Relaxed structures: RuAgCu2

Biaxial strain was applied to RuAgCu2 in the (001) plane. Positive strain is tensile. Indices refer to the conventional cell of the ordered crystal (P2/m). The atoms and the rest of the lattice relaxed, so that the only stress is the imposed one.

RuAgCu2 (P2/m), relaxed in r2SCAN (VASP):
{"group": "P2/m", "cell": {"a": 4.702, "b": 2.545, "c": 4.932, "beta": 112.61}, "sites": [["Ag", "1e", 0.5, 0.5, 0], ["Cu", "1a", 0, 0, 0], ["Cu", "1f", 0, 0.5, 0.5], ["Ru", "1g", 0.5, 0, 0.5]]}

RuAgCu2 (P2/m), relaxed in OFR2 (VASP):
{"group": "P2/m", "cell": {"a": 4.669, "b": 2.538, "c": 4.887, "beta": 112.33}, "sites": [["Ag", "1e", 0.5, 0.5, 0], ["Cu", "1a", 0, 0, 0], ["Cu", "1f", 0, 0.5, 0.5], ["Ru", "1g", 0.5, 0, 0.5]]}

RuAgCu2 (P2/m), +1.2% biaxial strain in the (001) plane, relaxed in r2SCAN (VASP):
{"group": "P2/m", "cell": {"a": 4.759, "b": 2.576, "c": 4.902, "beta": 112.97}, "sites": [["Ag", "1e", 0.5, 0.5, 0], ["Cu", "1a", 0, 0, 0], ["Cu", "1f", 0, 0.5, 0.5], ["Ru", "1g", 0.5, 0, 0.5]]}

RuAgCu2 (P2/m), +1.2% biaxial strain in the (001) plane, relaxed in PBEsol (VASP):
{"group": "P2/m", "cell": {"a": 4.72, "b": 2.568, "c": 4.843, "beta": 112.66}, "sites": [["Ag", "1e", 0.5, 0.5, 0], ["Cu", "1a", 0, 0, 0], ["Cu", "1f", 0, 0.5, 0.5], ["Ru", "1g", 0.5, 0, 0.5]]}

RuAgCu2 (P2/m), +1.2% biaxial strain in the (001) plane, relaxed in OFR2 (VASP):
{"group": "P2/m", "cell": {"a": 4.725, "b": 2.568, "c": 4.856, "beta": 112.72}, "sites": [["Ag", "1e", 0.5, 0.5, 0], ["Cu", "1a", 0, 0, 0], ["Cu", "1f", 0, 0.5, 0.5], ["Ru", "1g", 0.5, 0, 0.5]]}

RuAgCu2 (P2/m), +2.4% biaxial strain in the (001) plane, relaxed in r2SCAN (VASP):
{"group": "P2/m", "cell": {"a": 4.815, "b": 2.607, "c": 4.875, "beta": 113.43}, "sites": [["Ag", "1e", 0.5, 0.5, 0], ["Cu", "1a", 0, 0, 0], ["Cu", "1f", 0, 0.5, 0.5], ["Ru", "1g", 0.5, 0, 0.5]]}

RuAgCu2 (P2/m), +2.4% biaxial strain in the (001) plane, relaxed in PBEsol (VASP):
{"group": "P2/m", "cell": {"a": 4.776, "b": 2.598, "c": 4.817, "beta": 113.15}, "sites": [["Ag", "1e", 0.5, 0.5, 0], ["Cu", "1a", 0, 0, 0], ["Cu", "1f", 0, 0.5, 0.5], ["Ru", "1g", 0.5, 0, 0.5]]}

RuAgCu2 (P2/m), +2.4% biaxial strain in the (001) plane, relaxed in OFR2 (VASP):
{"group": "P2/m", "cell": {"a": 4.781, "b": 2.598, "c": 4.828, "beta": 113.2}, "sites": [["Ag", "1e", 0.5, 0.5, 0], ["Cu", "1a", 0, 0, 0], ["Cu", "1f", 0, 0.5, 0.5], ["Ru", "1g", 0.5, 0, 0.5]]}

RuAgCu2 (P2/m), +3.6% biaxial strain in the (001) plane, relaxed in r2SCAN (VASP):
{"group": "P2/m", "cell": {"a": 4.849, "b": 2.637, "c": 4.872, "beta": 113.94}, "sites": [["Ag", "1f", 0, 0.5, 0.5], ["Cu", "1a", 0, 0, 0], ["Cu", "1e", 0.5, 0.5, 0], ["Ru", "1g", 0.5, 0, 0.5]]}

RuAgCu2 (P2/m), +3.6% biaxial strain in the (001) plane, relaxed in PBEsol (VASP):
{"group": "P2/m", "cell": {"a": 4.791, "b": 2.629, "c": 4.832, "beta": 113.66}, "sites": [["Ag", "1f", 0, 0.5, 0.5], ["Cu", "1a", 0, 0, 0], ["Cu", "1e", 0.5, 0.5, 0], ["Ru", "1g", 0.5, 0, 0.5]]}

RuAgCu2 (P2/m), +3.6% biaxial strain in the (001) plane, relaxed in OFR2 (VASP):
{"group": "P2/m", "cell": {"a": 4.802, "b": 2.629, "c": 4.837, "beta": 113.71}, "sites": [["Ag", "1f", 0, 0.5, 0.5], ["Cu", "1a", 0, 0, 0], ["Cu", "1e", 0.5, 0.5, 0], ["Ru", "1g", 0.5, 0, 0.5]]}

RuAgCu2 (P2/m), +3.6% biaxial strain in the (001) plane, other dimensions held, relaxed in r2SCAN (VASP):
{"group": "P2/m", "cell": {"a": 4.871, "b": 2.637, "c": 4.958, "beta": 113.32}, "sites": [["Ag", "1e", 0.5, 0.5, 0], ["Cu", "1a", 0, 0, 0], ["Cu", "1f", 0, 0.5, 0.5], ["Ru", "1g", 0.5, 0, 0.5]]}

RuAgCu2 (P2/m), +3.6% biaxial strain in the (001) plane, other dimensions held, relaxed in PBEsol (VASP):
{"group": "P2/m", "cell": {"a": 4.832, "b": 2.629, "c": 4.896, "beta": 112.95}, "sites": [["Ag", "1e", 0.5, 0.5, 0], ["Cu", "1a", 0, 0, 0], ["Cu", "1f", 0, 0.5, 0.5], ["Ru", "1g", 0.5, 0, 0.5]]}

RuAgCu2 (P2/m), +3.6% biaxial strain in the (001) plane, other dimensions held, relaxed in OFR2 (VASP):
{"group": "P2/m", "cell": {"a": 4.837, "b": 2.629, "c": 4.912, "beta": 113.04}, "sites": [["Ag", "1e", 0.5, 0.5, 0], ["Cu", "1a", 0, 0, 0], ["Cu", "1f", 0, 0.5, 0.5], ["Ru", "1g", 0.5, 0, 0.5]]}
